Monoclinic Ni4CoSn from first principles

Ni4CoSn was built from Ni4CuSn (C2/m) by replacing Cu by Co.

VASP relaxed the cell in PBEsol, with PBE PAW potentials (Co, Ni, Sn_d), a 500 eV cutoff, Gaussian smearing of 0.1 eV. That geometry also served for r2SCAN (VASP) and v2-sregTM (VASP). A copy was also relaxed with the machine-learned potential SevenNet-0.

Computing times, on virtual CPUs of a shared Intel Xeon server
Method | k-points | One run
PBEsol (VASP) | 12×12×8 | 2.7 min on 8 CPUs
r2SCAN (VASP) | 12×12×8 | 8.4 min on 16 CPUs
v2-sregTM (VASP) | 12×12×8 | 6.3 min on 16 CPUs
SevenNet-0 | n/a | under 1 s on 1 CPU
One run is the wall time to compute the 6-atom cell from scratch, at fixed geometry with those k-points, plus any analysis of its bands, orbitals and charges, which differs between methods.

v2-sregTM is a simplified and regularised form of Tao and Mo's meta-GGA. The density of states is a broadened average over interpolated bands, and can be 20% or more from the value at the Fermi level itself. The spins were started parallel, and another order may lie lower.

The crystal is monoclinic (C2/m). Its primitive cell in JSON:
{"lattice_angstrom": [[3.973, -1.8078, 0.0207], [3.973, 1.8078, 0.0207], [-1.5873, 0.0, 4.9136]], "species": ["Ni", "Ni", "Ni", "Ni", "Co", "Sn"], "fractional": [[0.3255, 0.3255, 0.1488], [0.6745, 0.6745, 0.8512], [0.3368, 0.3368, 0.6861], [0.6632, 0.6632, 0.3139], [0.0, 0.0, 0.0], [0.0, 0.0, 0.5]]}

Property | Method and value
Formation energy (eV/atom) | PBEsol gives −0.076, SevenNet-0 gives −0.079
Spin moment per atom (μB) | PBEsol gives 0.40, r2SCAN gives 0.51, v2-sregTM gives 0.45
Volume per atom (Å³) | PBEsol gives 11.78, SevenNet-0 gives 12.21
Bulk modulus (GPa) | SevenNet-0 gives 186
Density of states at E_F (states/eV per atom) | PBEsol gives 1.14, r2SCAN gives 0.73, v2-sregTM gives 0.85

It has no band gap in PBEsol, and the states at the Fermi level are mainly Ni d and Co d.

At 0 K, SevenNet-0 finds no imaginary vibration in a supercell of 48 atoms.